Relaxed structures from a DFT study of interstitial Pd in C (Fd-3m)

They can include metastable forms and reference structures, such as a clean host or a free molecule. Learned potentials proposed many of the starting structures, and made any amorphous part.

A periodic cell (C128Pd), relaxed in r2SCAN with forces of up to 0.18 eV/Å left:
129
Lattice="7.1195 -7.1195 0 7.1195 0 7.1195 0 -7.1195 7.1195" pbc="T T T"
C 4.898 -3.993 1.348
C 3.119 -2.231 1.322
C 6.689 -5.777 1.362
C 1.349 -0.445 1.352
C 7.562 -8.453 2.226
C 5.786 -6.669 2.235
C 4.002 -4.894 2.229
C 2.224 -3.118 2.221
C 6.673 -7.562 3.118
C 4.893 -5.782 3.12
C 8.448 -5.789 3.118
C 3.108 -4.014 3.116
C 6.671 -4.003 3.12
C 4.88 -2.275 3.079
C 1.318 -2.238 3.115
C 3.029 -0.499 3.055
C 7.573 -10.22 4
C 9.287 -8.5 3.996
C 5.78 -8.445 4.004
C 4.003 -6.67 4.009
C 7.554 -6.676 4.009
C 2.225 -4.89 4.016
C 5.78 -4.894 4.008
C 3.984 -3.138 4.003
C 10.802 -6.953 4.111
C 4.602 -0.762 4.793
C 6.672 -9.339 4.89
C 4.894 -7.559 4.896
C 8.426 -7.578 4.903
C 3.119 -5.782 4.903
C 6.671 -5.782 4.897
C 10.144 -5.845 4.928
C 1.345 -3.987 4.906
C 4.888 -4.008 4.896
C 8.451 -4.007 4.895
C 3.064 -2.274 4.911
C 6.655 -2.233 4.898
C 7.644 -11.945 5.846
C 5.78 -10.221 5.771
C 9.326 -10.244 5.79
C 7.547 -8.456 5.789
C 4.003 -8.449 5.785
C 2.248 -6.677 5.806
C 5.78 -6.67 5.786
C 9.292 -6.684 5.823
C 4.001 -4.891 5.787
C 7.56 -4.893 5.786
C 5.773 -3.115 5.787
C 11.062 -8.533 5.853
C 6.681 -11.099 6.689
C 4.894 -9.339 6.671
C 8.446 -9.338 6.684
C 3.127 -7.562 6.683
C 6.671 -7.559 6.676
C 10.222 -7.568 6.698
C 1.386 -5.769 6.727
C 4.894 -5.776 6.671
C 8.444 -5.788 6.685
C 3.111 -4 6.679
C 6.673 -3.997 6.665
C 10.24 -4.008 6.669
C 4.886 -2.231 6.691
C 8.462 -2.237 6.673
C 12.075 -5.748 6.769
C 6.73 -0.503 6.76
C 5.785 -4.874 7.541
C 7.61 -13.804 7.621
C 5.792 -11.973 7.616
C 9.356 -12.008 7.584
C 4.006 -10.237 7.558
C 7.554 -10.213 7.578
C 11.117 -10.215 7.553
C 2.228 -8.457 7.564
C 12.908 -8.463 7.577
C 5.779 -8.445 7.564
C 9.331 -8.445 7.583
C 4.002 -6.663 7.565
C 7.571 -6.664 7.555
C 11.138 -6.671 7.579
C 9.349 -4.896 7.56
C 7.567 -3.115 7.561
C 4.894 -7.543 8.446
C 3.1 -5.774 8.448
C 6.711 -5.768 8.405
C 4.879 -3.952 8.404
C 8.469 -4.007 8.448
C 6.676 -2.208 8.442
C 8.448 -11.115 8.463
C 6.668 -9.331 8.464
C 10.226 -9.334 8.46
C 8.447 -7.556 8.465
C 12.021 -7.561 8.462
C 10.237 -5.784 8.459
C 5.814 -6.605 9.249
C 9.329 -13.799 9.335
C 11.057 -11.953 9.267
C 5.775 -10.244 9.337
C 12.913 -10.178 9.299
C 3.994 -8.461 9.327
C 11.119 -8.439 9.343
C 7.58 -4.883 9.337
C 7.564 -12.01 9.36
C 9.324 -10.221 9.352
C 7.556 -8.444 9.354
C 9.343 -6.67 9.353
C 4.997 -5.492 9.919
C 10.21 -11.109 10.229
C 8.445 -9.336 10.242
C 12.008 -9.316 10.221
C 6.666 -7.556 10.243
C 10.234 -7.559 10.239
C 6.733 -3.92 10.181
C 8.465 -5.781 10.255
C 12.796 -11.696 10.847
C 9.33 -12.028 11.127
C 7.555 -10.233 11.13
C 11.083 -10.183 11.114
C 5.716 -8.553 11.093
C 9.351 -8.461 11.134
C 7.659 -6.702 11.193
Pd 5.358 -6.255 11.556
C 11.978 -11.032 11.954
C 10.224 -9.331 12.01
C 8.504 -7.598 12.031
C 6.994 -5.883 12.308
C 11.132 -12.022 12.896
C 9.346 -10.239 12.901
C 7.571 -8.471 12.915
C 13.182 -13.684 13.224

A periodic cell (C128Pd, charge -1, net moment 1 μB), relaxed in r2SCAN with forces of up to 0.19 eV/Å left:
129
Lattice="7.1195 -7.1195 0 7.1195 0 7.1195 0 -7.1195 7.1195" pbc="T T T"
C 4.9 -3.992 1.349
C 3.119 -2.23 1.324
C 6.69 -5.777 1.363
C 1.352 -0.443 1.355
C 7.563 -8.453 2.226
C 5.786 -6.669 2.234
C 4.002 -4.894 2.229
C 2.224 -3.118 2.222
C 6.673 -7.562 3.117
C 4.894 -5.783 3.119
C 8.451 -5.789 3.119
C 3.108 -4.015 3.117
C 6.672 -4.003 3.12
C 4.883 -2.271 3.081
C 1.316 -2.241 3.117
C 3.024 -0.499 3.068
C 7.571 -10.222 3.998
C 9.286 -8.501 3.993
C 5.779 -8.445 4.003
C 4.002 -6.67 4.009
C 7.555 -6.677 4.009
C 2.223 -4.893 4.015
C 5.78 -4.893 4.009
C 3.984 -3.137 4.003
C 10.797 -6.955 4.121
C 4.612 -0.764 4.787
C 6.671 -9.34 4.89
C 4.894 -7.56 4.896
C 8.427 -7.579 4.903
C 3.118 -5.783 4.903
C 6.672 -5.783 4.897
C 10.146 -5.849 4.927
C 1.343 -3.993 4.907
C 4.888 -4.008 4.896
C 8.453 -4.008 4.894
C 3.064 -2.277 4.914
C 6.655 -2.23 4.897
C 7.65 -11.961 5.845
C 5.78 -10.224 5.769
C 9.322 -10.248 5.788
C 4.003 -8.451 5.786
C 7.547 -8.456 5.788
C 11.064 -8.54 5.838
C 2.247 -6.677 5.805
C 5.78 -6.67 5.786
C 9.294 -6.682 5.824
C 4.001 -4.891 5.787
C 7.561 -4.893 5.785
C 5.774 -3.114 5.786
C 6.682 -11.104 6.685
C 4.896 -9.34 6.671
C 8.446 -9.339 6.683
C 3.127 -7.562 6.682
C 6.671 -7.56 6.676
C 10.226 -7.571 6.694
C 1.388 -5.767 6.728
C 4.895 -5.776 6.671
C 8.443 -5.789 6.687
C 3.111 -4 6.679
C 6.674 -3.997 6.664
C 10.239 -4.007 6.672
C 4.884 -2.23 6.687
C 8.461 -2.236 6.671
C 12.079 -5.751 6.767
C 6.729 -0.492 6.767
C 11.12 -10.213 7.55
C 5.786 -4.874 7.541
C 7.611 -13.808 7.623
C 5.791 -11.974 7.616
C 9.357 -12.01 7.587
C 4.005 -10.237 7.56
C 7.554 -10.217 7.575
C 2.228 -8.457 7.565
C 12.909 -8.461 7.575
C 5.778 -8.445 7.566
C 9.333 -8.445 7.581
C 4.002 -6.664 7.566
C 7.571 -6.664 7.556
C 11.139 -6.67 7.575
C 9.348 -4.896 7.562
C 7.566 -3.114 7.561
C 4.894 -7.543 8.45
C 3.104 -5.772 8.448
C 6.709 -5.77 8.408
C 4.876 -3.951 8.401
C 8.467 -4.008 8.449
C 6.673 -2.205 8.439
C 8.45 -11.116 8.464
C 6.669 -9.334 8.463
C 10.228 -9.335 8.459
C 8.447 -7.557 8.463
C 12.02 -7.56 8.459
C 10.238 -5.785 8.458
C 9.332 -13.8 9.339
C 11.069 -11.953 9.258
C 5.774 -10.242 9.338
C 12.917 -10.175 9.296
C 3.992 -8.459 9.331
C 11.12 -8.438 9.342
C 5.811 -6.603 9.257
C 7.577 -4.882 9.339
C 7.566 -12.011 9.361
C 9.326 -10.223 9.353
C 7.555 -8.446 9.352
C 9.341 -6.668 9.353
C 5.006 -5.495 9.912
C 10.216 -11.112 10.227
C 8.445 -9.336 10.241
C 12.008 -9.315 10.219
C 6.664 -7.555 10.245
C 10.233 -7.559 10.238
C 6.724 -3.912 10.18
C 8.46 -5.783 10.256
C 12.788 -11.687 10.842
C 9.334 -12.029 11.127
C 7.556 -10.232 11.131
C 11.084 -10.182 11.116
C 5.715 -8.542 11.097
C 9.351 -8.461 11.134
C 7.649 -6.702 11.195
Pd 12.459 -13.345 11.568
C 11.981 -11.032 11.949
C 10.223 -9.33 12.009
C 8.501 -7.598 12.028
C 6.997 -5.894 12.302
C 11.13 -12.02 12.899
C 9.346 -10.238 12.903
C 7.568 -8.468 12.917
C 13.181 -13.68 13.229

A periodic cell (C128Pd, charge +1, net moment 1 μB), relaxed in r2SCAN with forces of up to 0.15 eV/Å left:
129
Lattice="7.1195 -7.1195 0 7.1195 0 7.1195 0 -7.1195 7.1195" pbc="T T T"
C 4.896 -3.992 1.345
C 3.115 -2.233 1.316
C 1.346 -0.447 1.349
C 6.691 -5.772 1.367
C 7.558 -8.454 2.224
C 5.786 -6.669 2.233
C 4.005 -4.894 2.226
C 2.223 -3.118 2.217
C 3.011 -0.503 3.038
C 6.671 -7.562 3.117
C 4.895 -5.781 3.118
C 8.444 -5.786 3.116
C 3.107 -4.015 3.11
C 6.669 -4 3.12
C 4.869 -2.27 3.075
C 1.312 -2.241 3.11
C 7.571 -10.224 4.001
C 9.277 -8.502 3.992
C 5.779 -8.446 4.002
C 4.005 -6.669 4.007
C 7.552 -6.675 4.007
C 2.23 -4.89 4.012
C 5.779 -4.891 4.008
C 3.983 -3.141 3.998
C 10.782 -6.945 4.079
C 4.545 -0.796 4.76
C 6.671 -9.338 4.889
C 4.895 -7.558 4.895
C 8.421 -7.579 4.9
C 3.122 -5.781 4.901
C 6.669 -5.782 4.895
C 10.135 -5.836 4.916
C 1.353 -3.983 4.902
C 4.888 -4.007 4.895
C 8.446 -4.003 4.894
C 3.056 -2.281 4.899
C 6.652 -2.228 4.9
C 7.663 -11.932 5.849
C 5.782 -10.22 5.771
C 9.328 -10.242 5.793
C 7.546 -8.457 5.789
C 4.005 -8.449 5.784
C 2.253 -6.675 5.805
C 5.78 -6.669 5.785
C 9.292 -6.687 5.818
C 4.003 -4.891 5.787
C 7.557 -4.892 5.784
C 5.773 -3.115 5.787
C 11.054 -8.537 5.855
C 6.685 -11.092 6.69
C 4.895 -9.339 6.67
C 8.448 -9.335 6.684
C 3.128 -7.564 6.682
C 6.669 -7.558 6.674
C 10.216 -7.568 6.697
C 1.397 -5.766 6.728
C 4.895 -5.776 6.672
C 8.441 -5.787 6.682
C 3.116 -3.999 6.68
C 6.674 -3.997 6.665
C 10.239 -4.01 6.666
C 4.887 -2.233 6.69
C 8.464 -2.238 6.671
C 12.076 -5.753 6.765
C 6.739 -0.508 6.762
C 5.787 -4.877 7.544
C 7.617 -13.792 7.626
C 5.805 -11.968 7.615
C 9.361 -12.003 7.587
C 4.007 -10.238 7.555
C 7.559 -10.209 7.58
C 11.119 -10.218 7.559
C 2.226 -8.457 7.561
C 12.907 -8.463 7.578
C 5.779 -8.444 7.564
C 9.33 -8.444 7.585
C 4.003 -6.663 7.564
C 7.568 -6.665 7.555
C 11.142 -6.674 7.574
C 9.349 -4.899 7.557
C 7.567 -3.115 7.56
C 4.893 -7.545 8.445
C 3.104 -5.775 8.45
C 6.707 -5.768 8.41
C 4.885 -3.962 8.413
C 8.468 -4.008 8.444
C 6.675 -2.213 8.445
C 8.451 -11.11 8.464
C 6.666 -9.328 8.464
C 10.227 -9.334 8.462
C 8.447 -7.551 8.465
C 12.021 -7.562 8.46
C 10.241 -5.783 8.454
C 9.321 -13.795 9.328
C 11.065 -11.962 9.281
C 5.778 -10.238 9.338
C 12.909 -10.188 9.307
C 3.989 -8.463 9.318
C 11.12 -8.439 9.343
C 9.348 -6.668 9.349
C 5.813 -6.61 9.263
C 7.582 -4.885 9.334
C 7.567 -12.004 9.361
C 9.325 -10.218 9.354
C 7.555 -8.441 9.355
C 4.99 -5.53 9.958
C 10.212 -11.108 10.231
C 8.444 -9.331 10.246
C 12.007 -9.318 10.222
C 10.236 -7.557 10.238
C 6.668 -7.542 10.24
C 8.47 -5.777 10.248
C 6.73 -3.935 10.188
C 12.807 -11.732 10.875
C 9.323 -12.021 11.122
C 7.553 -10.229 11.128
C 11.086 -10.184 11.114
C 5.718 -8.539 11.099
C 9.353 -8.456 11.132
C 7.659 -6.691 11.182
Pd 12.457 -13.429 11.65
C 11.98 -11.038 11.956
C 10.225 -9.329 12.011
C 8.502 -7.592 12.032
C 7.009 -5.85 12.288
C 11.126 -12.015 12.887
C 9.346 -10.239 12.897
C 7.577 -8.47 12.913
C 13.246 -13.651 13.26

A periodic cell (C128Pd, charge +2), relaxed in r2SCAN with forces of up to 0.25 eV/Å left:
129
Lattice="7.1195 -7.1195 0 7.1195 0 7.1195 0 -7.1195 7.1195" pbc="T T T"
C 6.678 -5.749 1.333
C 4.871 -3.99 1.34
C 1.56 -1.276 1.643
C 2.753 -2.018 1.957
C 5.813 -6.681 2.206
C 3.997 -4.893 2.227
C 7.49 -8.717 2.323
C 2.146 -3.216 2.422
C 6.71 -7.595 3.087
C 4.913 -5.777 3.093
C 8.468 -5.734 3.109
C 6.66 -3.985 3.1
C 4.886 -2.212 3.146
C 3.115 -4.042 3.167
C 3.122 -0.356 3.197
C 1.231 -2.37 3.317
C 5.803 -8.459 3.986
C 4.018 -6.651 3.975
C 7.592 -6.685 3.977
C 2.221 -4.9 4.021
C 5.79 -4.886 3.991
C 4 -3.112 4.027
C 7.5 -10.302 4.119
C 9.305 -8.45 4.077
C 4.943 -7.531 4.832
C 8.435 -4.035 4.842
C 6.652 -9.353 4.929
C 8.442 -7.556 4.925
C 6.688 -5.79 4.865
C 10.234 -5.78 4.905
C 3.129 -5.737 4.857
C 1.324 -4.023 4.94
C 4.902 -3.992 4.891
C 3.112 -2.215 4.921
C 6.661 -2.225 4.881
C 4.903 -0.437 4.921
C 4.042 -8.389 5.682
C 2.22 -6.584 5.729
C 7.557 -12.002 5.799
C 5.776 -10.235 5.778
C 9.337 -10.222 5.801
C 7.546 -8.45 5.805
C 11.129 -8.448 5.802
C 5.803 -6.659 5.763
C 9.341 -6.669 5.8
C 4.017 -4.862 5.774
C 7.564 -4.912 5.764
C 5.785 -3.113 5.783
C 3.254 -7.255 6.461
C 8.298 -2.402 6.529
C 1.346 -5.715 6.647
C 10.242 -4.068 6.634
C 6.666 -11.111 6.684
C 4.918 -9.356 6.657
C 8.447 -9.331 6.688
C 6.663 -7.557 6.68
C 10.236 -7.559 6.685
C 8.448 -5.786 6.681
C 12.022 -5.792 6.682
C 4.94 -5.736 6.651
C 3.127 -3.969 6.672
C 6.665 -4.037 6.654
C 4.907 -2.216 6.682
C 6.711 -0.451 6.709
Pd 2.775 -8.8 7.312
C 7.593 -13.718 7.548
C 4.058 -10.346 7.455
C 4.042 -6.578 7.54
C 5.781 -12.006 7.568
C 9.363 -11.955 7.556
C 7.552 -10.216 7.571
C 11.134 -10.216 7.568
C 5.764 -8.451 7.57
C 12.92 -8.463 7.585
C 9.341 -8.444 7.571
C 7.554 -6.673 7.569
C 11.13 -6.676 7.571
C 5.796 -4.886 7.564
C 9.346 -4.906 7.574
C 7.535 -3.17 7.565
C 1.532 -7.145 8.358
C 3.191 -5.665 8.447
C 8.456 -11.092 8.452
C 6.659 -9.33 8.459
C 10.239 -9.329 8.454
C 4.864 -7.561 8.455
C 8.449 -7.558 8.457
C 12.028 -7.564 8.456
C 6.665 -5.791 8.46
C 10.237 -5.789 8.459
C 4.902 -3.996 8.456
C 8.45 -4.032 8.482
C 6.623 -2.316 8.466
C 7.563 -11.981 9.339
C 11.158 -11.962 9.347
C 5.758 -10.211 9.342
C 9.345 -10.212 9.342
C 7.552 -8.444 9.344
C 11.13 -8.447 9.342
C 9.341 -6.672 9.345
C 9.462 -13.614 9.35
C 12.876 -10.272 9.351
C 5.766 -6.674 9.351
C 7.548 -4.914 9.361
C 3.978 -8.403 9.479
C 10.241 -11.102 10.228
C 8.447 -9.331 10.224
C 12.015 -9.345 10.228
C 6.664 -7.563 10.239
C 10.24 -7.553 10.223
C 4.892 -5.775 10.247
C 8.452 -5.791 10.244
C 6.652 -4.034 10.265
C 9.354 -12.005 11.116
C 12.894 -12.03 11.137
C 7.552 -10.227 11.105
C 11.125 -10.227 11.115
C 5.78 -8.447 11.139
C 9.338 -8.44 11.104
C 7.556 -6.676 11.129
C 11.13 -13.762 11.17
C 12.005 -11.129 12.014
C 10.224 -9.329 11.964
C 8.463 -7.555 12.007
C 6.676 -5.789 12.031
C 9.316 -10.3 12.833
C 12.922 -13.802 12.929
C 11.124 -12.045 12.891
C 7.566 -8.459 12.905

A periodic cell (C128Pd, charge +1, net moment 1 μB), relaxed in r2SCAN with forces of up to 0.24 eV/Å left:
129
Lattice="7.1195 -7.1195 0 7.1195 0 7.1195 0 -7.1195 7.1195" pbc="T T T"
C 6.679 -5.784 1.349
C 1.338 -0.448 1.34
C 4.903 -4 1.354
C 3.126 -2.22 1.354
C 7.558 -8.434 2.245
C 5.759 -6.663 2.224
C 3.987 -4.883 2.243
C 2.219 -3.07 2.283
C 6.655 -7.561 3.101
C 4.837 -5.788 3.099
C 8.483 -5.781 3.106
C 3.104 -3.991 3.143
C 6.625 -3.996 3.081
C 1.336 -2.208 3.133
C 4.892 -2.226 3.119
C 3.147 -0.463 3.09
C 7.565 -10.216 4.031
C 9.347 -8.472 3.976
C 5.78 -8.443 4.021
C 3.979 -6.679 4.023
C 7.561 -6.684 3.973
C 2.217 -4.887 4.033
C 5.703 -4.913 3.958
C 3.989 -3.106 4.02
C 6.514 -5.912 4.745
C 10.458 -5.899 4.747
C 8.47 -7.603 4.819
C 6.682 -9.324 4.914
C 4.877 -7.571 4.911
C 3.1 -5.786 4.918
C 1.332 -3.994 4.918
C 4.843 -4.001 4.914
C 3.106 -2.217 4.901
C 6.639 -2.203 4.894
C 4.931 -0.464 4.892
C 9.132 -4.389 5.135
C 9.48 -6.767 5.527
Pd 7.391 -4.399 5.51
C 7.567 -12.01 5.804
C 5.801 -10.221 5.803
C 9.337 -10.221 5.801
C 4.014 -8.454 5.802
C 7.585 -8.428 5.787
C 11.108 -8.434 5.79
C 2.218 -6.681 5.804
C 5.771 -6.668 5.79
C 3.98 -4.89 5.806
C 5.681 -3.063 5.844
C 8.863 -5.587 5.886
C 10.219 -7.534 6.649
C 6.685 -11.116 6.692
C 4.92 -9.329 6.695
C 8.454 -9.325 6.686
C 3.116 -7.57 6.686
C 6.706 -7.522 6.678
C 1.334 -5.785 6.691
C 4.881 -5.769 6.693
C 12.049 -5.793 6.694
C 3.098 -3.993 6.696
C 8.451 -2.251 6.686
C 4.828 -2.171 6.707
C 6.678 -0.452 6.693
C 10.323 -3.989 6.784
C 6.423 -3.824 6.966
C 8.341 -5.575 7.082
C 7.565 -13.797 7.578
C 5.798 -12.01 7.584
C 9.338 -12.011 7.579
C 4.051 -10.22 7.612
C 7.568 -10.222 7.577
C 11.087 -10.213 7.595
C 2.226 -8.466 7.574
C 5.809 -8.431 7.568
C 9.326 -8.422 7.568
C 12.875 -8.427 7.587
C 4.004 -6.674 7.572
C 11.096 -6.642 7.563
C 7.55 -6.65 7.654
C 5.72 -4.88 7.651
C 7.529 -3.068 7.66
C 9.341 -4.768 7.755
C 8.455 -11.116 8.467
C 6.681 -9.335 8.464
C 10.211 -9.323 8.474
C 4.912 -7.557 8.457
C 8.449 -7.557 8.496
C 11.984 -7.543 8.464
C 3.121 -5.781 8.458
C 6.651 -5.769 8.519
C 10.221 -5.761 8.506
C 4.852 -3.989 8.508
C 6.647 -2.173 8.509
C 8.446 -3.92 8.577
C 9.356 -13.802 9.335
C 11.138 -12.011 9.348
C 5.767 -10.232 9.332
C 4.015 -8.458 9.335
C 7.568 -12.005 9.354
C 9.339 -10.236 9.365
C 12.889 -10.216 9.383
C 7.57 -8.46 9.37
C 11.107 -8.444 9.364
C 5.801 -6.671 9.358
C 9.335 -6.671 9.383
C 7.554 -4.869 9.405
C 10.287 -11.121 10.21
C 4.945 -5.792 10.218
C 8.443 -9.374 10.272
C 12.012 -9.33 10.259
C 6.684 -7.569 10.253
C 10.216 -7.574 10.264
C 8.45 -5.778 10.272
C 6.672 -3.987 10.275
C 9.555 -12.096 11.035
C 11.25 -13.858 11.053
C 12.921 -12.014 11.142
C 7.433 -10.205 11.066
C 11.146 -10.232 11.137
C 5.779 -8.454 11.134
C 7.568 -6.68 11.149
C 9.335 -8.481 11.158
C 12.045 -11.121 12.034
C 10.264 -9.351 12.039
C 8.454 -7.577 12.037
C 6.686 -5.787 12.035
C 12.924 -13.807 12.918
C 11.209 -12.048 12.918
C 7.562 -8.471 12.915
C 9.482 -10.258 12.97

A periodic cell (C128Pd, charge +1, net moment 1 μB), relaxed in r2SCAN with forces of up to 0.26 eV/Å left:
129
Lattice="7.1195 -7.1195 0 7.1195 0 7.1195 0 -7.1195 7.1195" pbc="T T T"
C 6.683 -5.779 1.32
C 3.136 -2.213 1.347
C 1.361 -0.447 1.329
C 4.908 -3.951 1.388
C 7.589 -8.455 2.217
C 5.813 -6.673 2.21
C 4.023 -4.89 2.238
C 2.243 -3.117 2.233
C 6.705 -7.56 3.103
C 4.924 -5.789 3.108
C 8.488 -5.791 3.106
C 3.131 -4.014 3.124
C 6.707 -4.025 3.102
C 4.925 -2.27 3.091
C 1.362 -2.218 3.115
C 3.149 -0.446 3.121
C 7.58 -10.207 4.006
C 9.373 -8.455 4.005
C 5.811 -8.44 3.994
C 4.039 -6.68 3.996
C 7.597 -6.677 3.996
C 2.254 -4.912 4.015
C 5.816 -4.91 3.997
C 4.029 -3.138 4
C 4.93 -0.622 4.815
C 6.699 -9.321 4.894
C 4.926 -7.561 4.891
C 8.49 -7.56 4.891
C 3.146 -5.8 4.893
C 6.709 -5.794 4.888
C 10.271 -5.775 4.912
C 1.375 -3.97 4.91
C 4.926 -4.027 4.887
C 8.494 -4.025 4.89
C 6.731 -2.297 4.871
C 3.141 -2.243 4.889
C 5.799 -10.192 5.788
C 9.39 -10.22 5.785
C 11.149 -8.508 5.765
C 4.031 -8.448 5.781
C 7.597 -8.443 5.782
C 2.258 -6.694 5.771
C 5.815 -6.676 5.781
C 9.38 -6.671 5.781
C 4.035 -4.91 5.779
C 7.597 -4.909 5.78
C 5.822 -3.151 5.775
C 7.689 -11.854 5.947
C 10.291 -7.553 6.648
C 6.698 -11.055 6.721
C 4.916 -9.32 6.683
C 8.496 -9.329 6.669
C 3.144 -7.568 6.676
C 6.706 -7.561 6.673
C 1.365 -5.788 6.683
C 4.924 -5.794 6.673
C 8.485 -5.788 6.675
C 3.148 -4.017 6.667
C 6.71 -4.027 6.673
C 10.207 -3.951 6.688
C 4.93 -2.262 6.665
C 8.51 -2.273 6.676
C 6.791 -0.628 6.672
C 11.887 -5.522 6.82
C 7.575 -13.814 7.539
C 9.397 -8.449 7.543
C 9.383 -12.024 7.57
C 11.155 -10.251 7.552
C 4.015 -10.204 7.581
C 7.602 -10.201 7.577
C 2.25 -8.462 7.565
C 12.953 -8.506 7.561
C 5.815 -8.447 7.567
C 4.032 -6.68 7.565
C 7.598 -6.68 7.56
C 11.149 -6.639 7.562
C 5.811 -4.906 7.561
C 9.354 -4.889 7.573
C 7.594 -3.137 7.569
C 5.779 -11.9 7.655
C 8.488 -11.129 8.446
C 6.707 -9.352 8.443
C 10.276 -9.348 8.435
C 8.501 -7.579 8.428
C 12.065 -7.553 8.419
C 3.141 -5.79 8.448
C 4.921 -4.009 8.442
C 6.702 -2.237 8.45
C 4.926 -7.564 8.461
C 6.704 -5.794 8.453
C 10.261 -5.782 8.454
C 8.47 -4.015 8.47
C 9.374 -13.8 9.341
C 7.594 -12.027 9.33
C 11.131 -12.017 9.321
C 5.809 -10.235 9.349
C 9.381 -10.249 9.327
C 12.924 -10.202 9.309
C 4.035 -8.457 9.349
C 7.611 -8.508 9.292
C 11.166 -8.445 9.314
C 5.827 -6.679 9.347
C 9.406 -6.691 9.307
C 7.572 -4.907 9.35
C 10.26 -11.121 10.224
C 8.504 -9.382 10.215
C 12.039 -9.319 10.213
C 6.731 -7.668 10.177
C 10.288 -7.577 10.216
C 4.894 -5.763 10.225
C 8.528 -5.827 10.204
C 6.662 -3.938 10.206
C 7.844 -7.005 10.934
C 12.713 -11.766 11.001
C 11.174 -13.804 11.14
C 9.38 -12.024 11.116
C 7.61 -10.28 11.105
C 11.119 -10.183 11.113
C 5.822 -8.567 11.057
C 9.433 -8.515 11.11
Pd 6.839 -5.764 11.746
C 11.962 -11.022 12.009
C 10.271 -9.348 12.008
C 8.569 -7.681 11.996
C 5.945 -7.209 12.791
C 11.053 -11.897 12.927
C 9.365 -10.235 12.905
C 7.669 -8.573 12.898
C 12.776 -13.103 13.08

A periodic cell (C128Pd, charge -2, net moment 2 μB), relaxed in r2SCAN with forces of up to 0.19 eV/Å left:
129
Lattice="7.1195 -7.1195 0 7.1195 0 7.1195 0 -7.1195 7.1195" pbc="T T T"
C 4.858 -3.936 1.24
C 6.663 -5.771 1.336
C 3.1 -2.181 1.292
C 1.331 -0.425 1.315
C 3.852 -4.726 2.027
C 7.586 -8.49 2.19
C 5.847 -6.777 2.228
C 2.161 -3.061 2.172
C 6.741 -7.693 3.036
C 3.004 -3.894 3.002
C 4.86 -2.125 3.041
C 8.41 -5.766 3.108
C 1.33 -2.211 3.084
C 3.099 -0.409 3.09
C 5.278 -6.268 3.46
Pd 4.99 -4.472 3.554
C 3.86 -2.916 3.828
C 7.541 -6.777 3.935
C 7.574 -10.239 3.984
C 5.78 -8.538 3.987
C 9.325 -8.422 3.989
C 4.03 -6.79 4.041
C 2.237 -4.864 3.964
C 6.318 -6.234 4.561
C 6.681 -9.376 4.878
C 4.814 -7.728 4.943
C 8.435 -7.556 4.867
C 3.165 -5.769 4.872
C 10.214 -5.763 4.874
C 1.353 -4.001 4.871
C 8.476 -3.924 4.883
C 3.111 -2.186 4.852
C 6.67 -2.191 4.882
C 4.888 -0.418 4.875
C 6.446 -4.959 5.054
C 5.262 -4.221 5.349
C 7.571 -12 5.764
C 5.779 -10.242 5.769
C 9.371 -10.226 5.751
C 3.961 -8.515 5.788
C 7.569 -8.465 5.761
C 11.118 -8.428 5.763
C 5.703 -6.856 5.771
C 2.235 -6.649 5.761
C 9.311 -6.644 5.754
C 7.585 -4.691 5.844
C 4.056 -4.926 5.863
C 5.838 -3.031 5.901
C 4.88 -9.342 6.649
C 8.472 -9.343 6.642
C 6.668 -7.584 6.644
C 8.413 -5.738 6.627
C 10.22 -3.977 6.639
C 6.676 -11.121 6.656
C 3.11 -7.556 6.657
C 10.227 -7.537 6.652
C 4.893 -5.851 6.703
C 1.343 -5.767 6.654
C 12.007 -5.767 6.656
C 3.143 -3.999 6.659
C 4.895 -2.177 6.683
C 8.459 -2.183 6.662
C 6.673 -0.416 6.66
C 6.753 -3.873 6.797
C 7.559 -13.765 7.55
C 5.766 -11.996 7.549
C 9.356 -11.991 7.537
C 3.994 -10.19 7.504
C 7.573 -10.215 7.528
C 2.218 -8.413 7.537
C 5.785 -8.435 7.527
C 9.346 -8.436 7.538
C 7.55 -6.65 7.523
C 9.314 -4.875 7.517
C 11.13 -10.215 7.552
C 12.897 -8.421 7.561
C 4.002 -6.68 7.566
C 11.119 -6.65 7.552
C 5.813 -4.885 7.578
C 7.591 -3.05 7.61
C 8.472 -11.112 8.414
C 6.685 -9.282 8.384
C 10.238 -9.331 8.435
C 4.89 -7.539 8.425
C 8.461 -7.532 8.424
C 3.107 -5.771 8.439
C 6.683 -5.772 8.446
C 10.219 -5.74 8.406
C 4.897 -4.001 8.441
C 8.448 -3.967 8.434
C 6.684 -2.204 8.45
C 12.019 -7.551 8.451
C 5.812 -10.129 9.24
C 9.322 -13.762 9.333
C 7.563 -11.97 9.313
C 11.114 -12.002 9.328
C 9.342 -10.213 9.32
C 12.905 -10.236 9.325
C 11.125 -8.45 9.326
C 3.995 -8.386 9.288
C 7.569 -8.413 9.306
C 5.782 -6.657 9.325
C 9.36 -6.645 9.317
C 7.573 -4.881 9.327
C 6.808 -10.948 10.068
C 10.217 -11.118 10.215
C 12.008 -9.371 10.211
C 8.47 -9.291 10.209
C 10.249 -7.556 10.216
C 6.675 -7.539 10.214
C 4.889 -5.77 10.217
C 8.469 -5.766 10.215
C 6.68 -4.003 10.216
C 11.108 -13.77 11.105
C 9.311 -11.993 11.118
C 12.901 -12.005 11.105
C 7.581 -10.171 11.078
C 11.107 -10.239 11.105
C 5.768 -8.426 11.098
C 9.35 -8.426 11.095
C 7.569 -6.653 11.101
C 12.006 -11.124 11.994
C 10.216 -9.345 11.998
C 8.463 -7.536 11.992
C 6.678 -5.769 11.995
C 12.898 -13.772 12.886
C 11.108 -12.001 12.883
C 9.344 -10.196 12.874
C 7.564 -8.418 12.881
